Crystal record: HfTiV2O8 (C222)

This crystal was built from HfZrO4 (I-4m2; itself made from ZrO2 by substitution) by replacing 50% of the Hf by Ti in an ordered pattern, then replacing Zr by V.

How was it computed?
The geometry is from PBEsol (420 eV cutoff) under symmetry constraints. Values from the machine-learned potential MACE-MPA-0 follow a separate relaxation.

Computing times, on virtual CPUs of a shared Intel Xeon (Granite Rapids) server
Method | k-points | One run
PBEsol | 7×7×6 | 2 min on 4 CPUs
r2SCAN | 7×7×6 | 3.9 min on 2 CPUs
MACE-MPA-0 | n/a | under 1 s on 1 CPU
One run is the wall time to compute the 12-atom cell from scratch, at fixed geometry with those k-points, plus any analysis of its bands, orbitals and charges, which differs between methods.

A machine-learned potential finds that this structure, once disturbed, distorts and gains at least 14 meV per atom. The density of states is a broadened average over interpolated bands, and can be 20% or more from the value at the Fermi level itself. The orbitals' densities at the program's own Fermi level add up to more than the PBEsol density of states. Two such values in three are over 10% too low, and some by half. PBEsol often misses the gap of magnetic compounds like this one. Bulk HfTiV2O8 was computed with parallel spins. At its relaxed geometry under PBEsol, the lower of two antiparallel starts ends about 15 meV per magnetic atom higher, and no other order was tried.

Where are the atoms?
The crystal is orthorhombic (C222). Its primitive cell in extended XYZ format, in Å:
12
Lattice="1.8904 1.8904 -4.8565 1.8904 1.8904 4.8565 3.7855 -3.7855 0" pbc="T T T"
O 3.783 -0.002 -2.118
O 1.89 1.89 2.775
O 1.89 1.89 -2.775
O 3.783 -0.002 2.118
O 1.826 0.007 -0.498
O 5.74 -0.012 -0.498
O 3.774 1.954 0.498
O 3.793 -1.959 0.498
V 1.874 0.016 -2.428
V 3.801 -1.911 2.428
Ti 0 0 0
Hf 3.783 -0.002 0

What is known of its stability?
At 0 K, MACE-MPA-0 finds it unstable, with imaginary vibration at the zone centre (down to 312i cm⁻¹).

What does the calculation predict?
Property | PBEsol | MACE-MPA-0
Formation energy (eV/atom) | −2.810 | n/a
Spin moment per atom (μB) | 0.16 | n/a
Volume per atom (Å³) | 11.58 | 12.26
Density of states within 0.4 eV of E_F (states/eV per atom) | 0.43 | n/a

It has no band gap in PBEsol, and the states at the Fermi level are mainly V d.